Relaxed structures: Mn5NiS8

In Mn5NiS8, one Mn atom in 10 (6-fold site) was replaced by Ti or Co. All runs used one cell of 28 atoms, in which the atoms and the lattice relaxed.

Mn5NiS8 (I-4m2), spin-polarized, relaxed in PBEsol:
{"group": "I-4m2", "cell": {"a": 6.704, "c": 9.487}, "sites": [["Mn", "2c", 0, 0.5, 0.25], ["Mn", "8i", 0, 0.2558, 0.6279], ["Ni", "2a", 0, 0, 0], ["S", "8i", 0, 0.2318, 0.3842], ["S", "8i", 0, 0.2622, 0.8688]]}

Ti substituting for Mn (6-fold site) in Mn5NiS8 (I-4m2), 1 in 10, spin-polarized, relaxed in PBEsol:
28
Lattice="4.7489 0.0394 4.7489 4.7891 0 -4.7891 0.0393 9.5283 0.0393" pbc="T T T"
Mn 3.602 5.984 -3.536
Mn 5.987 1.266 -1.278
Mn 1.253 5.984 -1.187
S 3.553 6.044 -1.236
Mn 3.582 8.341 -1.207
S 3.663 1.13 -1.127
S 6.037 3.544 -1.12
S 5.899 8.483 -1.097
Ni 4.824 4.872 0.035
S 5.83 1.139 1.041
S 8.436 3.706 1.05
S 1.128 5.89 1.128
S 3.692 8.483 1.11
S 1.229 1.09 1.229
Mn 3.511 1.266 1.198
S 3.669 3.544 1.248
S 8.288 8.314 1.248
Mn 6.001 8.367 1.212
S 6.063 6.087 1.274
Ti 1.384 3.376 1.384
Mn 7.113 2.443 2.324
Mn 2.399 7.199 2.399
S 3.49 1.268 3.49
Mn 3.52 3.563 3.52
S 6.037 8.314 3.499
S 5.839 3.706 3.647
S 3.674 5.896 3.674
Ni 4.741 9.492 4.741

Ti substituting for Mn (6-fold site) in Mn5NiS8 (I-4m2), 1 in 10, spin-polarized, relaxed in HSE06 (doubtful):
28
Lattice="5.076 0.0049 5.076 5.1314 0 -5.1314 0.0047 10.1955 0.0047" pbc="T T T"
S 3.969 3.862 -3.913
Mn 3.882 6.385 -3.853
S 3.759 8.953 -3.709
Mn 2.593 2.465 -2.539
S 6.444 3.825 -1.435
S 3.771 6.509 -1.36
S 1.423 8.953 -1.372
Mn 6.407 1.296 -1.323
Mn 3.851 8.934 -1.281
S 3.979 1.131 -1.152
S 1.218 3.862 -1.163
Mn 1.278 6.385 -1.25
S 6.259 8.986 -1.195
Ni 5.098 5.153 -0.034
S 3.936 8.986 1.127
S 6.297 1.101 1.166
Ti 1.224 3.745 1.224
S 1.193 6.211 1.193
Mn 6.379 8.927 1.248
Mn 3.809 1.296 1.276
S 1.275 1.351 1.275
S 3.696 3.825 1.313
S 6.44 6.517 1.308
Mn 2.544 7.627 2.544
S 3.716 1.284 3.716
Mn 3.806 3.834 3.806
S 3.937 6.328 3.937
Ni 5.037 10.155 5.037

Co substituting for Mn (6-fold site) in Mn5NiS8 (I-4m2), 1 in 10, spin-polarized, relaxed in PBEsol:
28
Lattice="4.752 -0.0443 4.752 4.7099 0 -4.7099 -0.0443 9.4595 -0.0443" pbc="T T T"
S 3.657 3.649 -3.639
S 3.445 8.23 -3.514
Mn 2.384 2.406 -2.326
S 5.947 3.456 -1.266
S 3.436 5.96 -1.274
S 1.196 8.23 -1.265
Mn 5.946 1.171 -1.154
Mn 3.479 8.241 -1.231
S 3.638 1.082 -1.072
S 1.071 3.649 -1.053
S 5.788 8.324 -1.112
Ni 0.022 0.037 0.022
Ni 4.671 4.689 -0.039
S 1.038 5.752 1.038
S 3.598 8.324 1.078
S 5.864 1.075 1.154
Mn 3.556 1.171 1.236
Co 1.201 3.507 1.201
S 3.443 3.456 1.237
S 5.922 5.926 1.212
Mn 8.197 5.909 1.195
Mn 5.913 8.213 1.203
S 1.269 1.27 1.269
Mn 2.306 7.03 2.306
S 3.519 1.208 3.519
Mn 3.515 3.493 3.515
Mn 5.905 5.909 3.487
S 3.599 5.805 3.599

Co substituting for Mn (6-fold site) in Mn5NiS8 (I-4m2), 1 in 10, spin-polarized, relaxed in HSE06 (doubtful):
28
Lattice="4.8961 0.0485 4.8961 4.8366 0 -4.8366 0.0537 10.9577 0.0537" pbc="T T T"
S 3.822 4.179 -3.706
Mn 3.672 6.731 -3.581
S 6.145 4.09 -1.272
Mn 6.095 1.482 -1.164
Mn 1.255 6.731 -1.165
S 3.591 6.878 -1.246
Mn 3.655 9.66 -1.182
S 3.753 1.3 -1.083
S 6.012 9.717 -1.081
S 1.13 4.179 -1.015
Ni 0.041 0.076 0.041
Ni 4.902 5.525 0.065
S 6.011 1.282 1.174
S 1.195 6.453 1.195
S 3.756 9.717 1.175
Mn 3.672 1.482 1.259
S 1.305 1.779 1.305
Co 1.258 4.131 1.258
S 3.565 4.09 1.309
Mn 6.123 9.633 1.287
S 8.511 9.553 1.336
S 6.224 6.91 1.388
Mn 2.442 8.148 2.442
Mn 7.319 2.811 2.482
S 3.622 1.497 3.622
Mn 3.679 4.189 3.679
S 6.173 9.553 3.675
S 3.812 6.781 3.812
